Relaxed structures: Li2CuAlAs2

Films of Li2CuAlAs2 with (11-20) faces were cut to different thicknesses. Each has the bulk's composition, and bare surfaces. Indices refer to the conventional cell of the ordered crystal (R3m). The in-plane lattice was held at the bulk's, and all atoms relaxed.

The (11-20) surface of Li2CuAlAs2 (R3m), 4.1 Å film, relaxed in PBEsol (GPAW):
12
Lattice="7.1996 0.0004 0 -2.3716 6.7522 0 0 0 15.0659" pbc="T T F"
Li 6.216 0.886 6.16
Li 1.017 4.222 6.256
As 5.854 3.514 6.357
As 3.418 0.069 6.554
Al 3.877 2.417 7.059
Cu -1.112 5.772 7.114
Cu 0.074 2.396 7.952
Al 2.691 5.794 8.007
As 2.232 3.445 8.512
As 7.04 0.138 8.708
Li 2.203 0.846 8.81
Li 5.03 4.263 8.905

The (11-20) surface of Li2CuAlAs2 (R3m), 6.2 Å film, relaxed in PBEsol (GPAW):
18
Lattice="7.1996 0.0004 0 -2.3716 6.7522 0 0 0 17.1318" pbc="T T F"
Li 6.328 0.844 6.216
As 5.91 3.483 6.277
As 3.562 0.014 6.436
Li 1.11 4.167 6.357
Al 4.016 2.319 7.061
Cu -0.941 5.743 7.055
As 7.069 0.116 8.566
Li 2.162 0.901 8.566
Cu -0.795 2.497 8.566
As 2.302 3.465 8.566
Li 4.761 4.422 8.566
Al 2.338 6.104 8.566
Al 4.016 2.319 10.07
Cu -0.941 5.743 10.077
As 3.562 0.014 10.696
Li 1.11 4.167 10.774
Li 6.328 0.844 10.916
As 5.91 3.483 10.855

The (11-20) surface of Li2CuAlAs2 (R3m), 8.3 Å film, relaxed in PBEsol (GPAW):
24
Lattice="7.1996 0.0004 0 -2.3716 6.7522 0 0 0 19.1977" pbc="T T F"
Li 6.366 0.86 6.149
As 5.928 3.495 6.23
Li 1.117 4.139 6.413
As 3.563 0.012 6.504
Cu -0.97 5.758 6.965
Al 4.12 2.29 7.162
Cu -0.553 2.495 8.409
As 7.082 0.087 8.523
Al 2.429 6.003 8.504
As 2.382 3.406 8.552
Li 4.906 4.399 8.599
Li 2.168 0.819 8.651
Li 0.982 4.195 10.547
As 3.568 0.03 10.646
Li 6.091 1.023 10.599
Al 3.614 2.627 10.694
As 5.896 3.463 10.675
Cu -1.738 5.871 10.788
Al 2.935 5.666 12.035
Cu 0.215 2.382 12.233
As 2.377 3.388 12.693
Li 2.303 0.763 12.785
As 7.114 0.119 12.968
Li 5.181 4.236 13.048
